Relaxed structures: MnB4

A uniaxial stress strained MnB4 along [001]. Positive strain is tensile. The atoms and the rest of the lattice relaxed, so that the only stress is the imposed one.

MnB4 (Pnnm), spin-polarized, relaxed in PBEsol (VASP):
{"group": "Pnnm", "cell": {"a": 4.567, "b": 5.334, "c": 2.919}, "sites": [["B", "4g", 0.1652, 0.3692, 0], ["B", "4g", 0.2367, 0.6841, 0], ["Mn", "2a", 0, 0, 0]]}

MnB4 (Pnnm), -1.5% uniaxial strain along [001], spin-polarized, relaxed in PBEsol (VASP):
{"group": "Pnnm", "cell": {"a": 4.584, "b": 5.342, "c": 2.875}, "sites": [["B", "4g", 0.1632, 0.3703, 0], ["B", "4g", 0.2362, 0.6845, 0], ["Mn", "2a", 0, 0, 0]]}

MnB4 (Pnnm), -0.75% uniaxial strain along [001], spin-polarized, relaxed in PBEsol (VASP):
{"group": "Pnnm", "cell": {"a": 4.576, "b": 5.338, "c": 2.897}, "sites": [["B", "4g", 0.1642, 0.3697, 0], ["B", "4g", 0.2364, 0.6843, 0], ["Mn", "2a", 0, 0, 0]]}

MnB4 (Pnnm), +0.75% uniaxial strain along [001], spin-polarized, relaxed in PBEsol (VASP):
{"group": "Pnnm", "cell": {"a": 4.559, "b": 5.331, "c": 2.941}, "sites": [["B", "4g", 0.166, 0.3687, 0], ["B", "4g", 0.2369, 0.6839, 0], ["Mn", "2a", 0, 0, 0]]}

MnB4 (Pnnm), +1.5% uniaxial strain along [001], spin-polarized, relaxed in PBEsol (VASP):
{"group": "Pnnm", "cell": {"a": 4.551, "b": 5.328, "c": 2.963}, "sites": [["B", "4g", 0.1668, 0.3682, 0], ["B", "4g", 0.2372, 0.6837, 0], ["Mn", "2a", 0, 0, 0]]}

MnB4 (Pnnm), +1.5% uniaxial strain along [001], other dimensions held, spin-polarized, relaxed in PBEsol (VASP):
{"group": "Pnnm", "cell": {"a": 4.567, "b": 5.334, "c": 2.963}, "sites": [["B", "4g", 0.167, 0.3679, 0], ["B", "4g", 0.2367, 0.6835, 0], ["Mn", "2a", 0, 0, 0]]}
